Computed properties of Hf3VS8 (P-3m1)

Hf3VS8 was derived from Hf3NbS8 (P-3m1; itself made from HfS2 by substitution) by replacing Nb by V.

How was it computed?
The DFT code relaxed the cell in rVV10, with the DFT code's soft PAW datasets, plane waves to 420 eV, Gaussian smearing of 0.1 eV.

Computing times, on virtual CPUs of a shared Intel Xeon (Granite Rapids) server
Method | k-points | One run
rVV10 | 11×11×2 | 84 s on 6 CPUs
r2SCAN | 11×11×2 | 4.2 min on 2 CPUs
One run is the wall time to compute the 12-atom cell from scratch, at fixed geometry with those k-points, plus any analysis of its bands, orbitals and charges, which differs between methods.

A machine-learned potential finds that this structure, once disturbed, distorts and gains at least 10 meV per atom. The formation energy's elemental references include the S8 molecule. Bulk Hf3VS8 was computed with parallel spins. At its relaxed geometry under rVV10, the lower of two antiparallel starts ends within 15 meV per magnetic atom, so the true order is left open. The geometry comes from the rVV10 functional, which tends to make lattice constants too large, by up to about 3%.

Where are the atoms?
data_Hf3VS8
_symmetry_space_group_name_H-M 'P-3m1'
_symmetry_Int_Tables_number 164
_cell_length_a 3.597
_cell_length_b 3.597
_cell_length_c 23.115
_cell_angle_alpha 90
_cell_angle_beta 90
_cell_angle_gamma 120
loop_
_atom_site_label
_atom_site_fract_x
_atom_site_fract_y
_atom_site_fract_z
S1 0.6667 0.3333 0.1804
S2 0.3333 0.6667 0.0567
S3 0.6667 0.3333 0.4357
S4 0.3333 0.6667 0.309
V1 0 0 0
Hf1 0 0 0.2447
Hf2 0 0 0.5

Hf has 6 S at 2.55 Å; V has 6 S at 2.46 Å.

What does the calculation predict?
Formation energy (eV/atom): rVV10 gives −1.477
Spin moment per atom (μB): rVV10 gives 0.08
Volume per atom (Å³): rVV10 gives 21.58

It has no band gap in rVV10.